Crystal record: Zr4PtPd3Si4 (Pm)

Zr4PtPd3Si4 was modelled from Hf4PtPd3Si4 (Pm; itself made from HfPdSi by substitution) by replacing Hf by Zr.

How was it computed?
The geometry is from PBE (420 eV cutoff) under symmetry constraints. Values from the machine-learned potential SevenNet-0 follow a separate relaxation.

Computing times, on virtual CPUs of a shared Intel Xeon (Granite Rapids) server
Method | k-points | One run
PBE | 5×8×4 | 3.7 min on 1 CPU
HSE06 | 3×4×2 | 5.4 min on 1 CPU
SevenNet-0 | n/a | under 1 s on 1 CPU
One run is the wall time to compute the 12-atom cell from scratch, at fixed geometry with those k-points, plus any analysis of its bands, orbitals and charges, which differs between methods.

Where are the atoms?
The crystal is monoclinic, Pm (No. 6), with a = 6.652 Å, b = 3.915 Å, c = 7.642 Å, β = 90.1°. Its sites are Si 1a (0.261, 0, 0.877), 1b (0.737, 1/2, 0.124), 1a (0.761, 0, 0.623), 1b (0.239, 1/2, 0.377); Pd 1b (0.857, 1/2, 0.438), 1a (0.144, 0, 0.562), 1a (0.644, 0, 0.938); Zr 1a (0.526, 0, 0.319), 1b (0.475, 1/2, 0.680), 1a (0.027, 0, 0.179), 1b (0.973, 1/2, 0.821); Pt 1b (0.355, 1/2, 0.062).

What is known of its stability?
At 0 K, SevenNet-0 finds no imaginary vibration in a supercell of 48 atoms.

What does the calculation predict?
Formation energy (eV/atom): PBE gives −1.057, SevenNet-0 gives −1.028
Volume per atom (Å³): PBE gives 16.58, SevenNet-0 gives 16.68
Bulk modulus (GPa): SevenNet-0 gives 165

It has no band gap in PBE.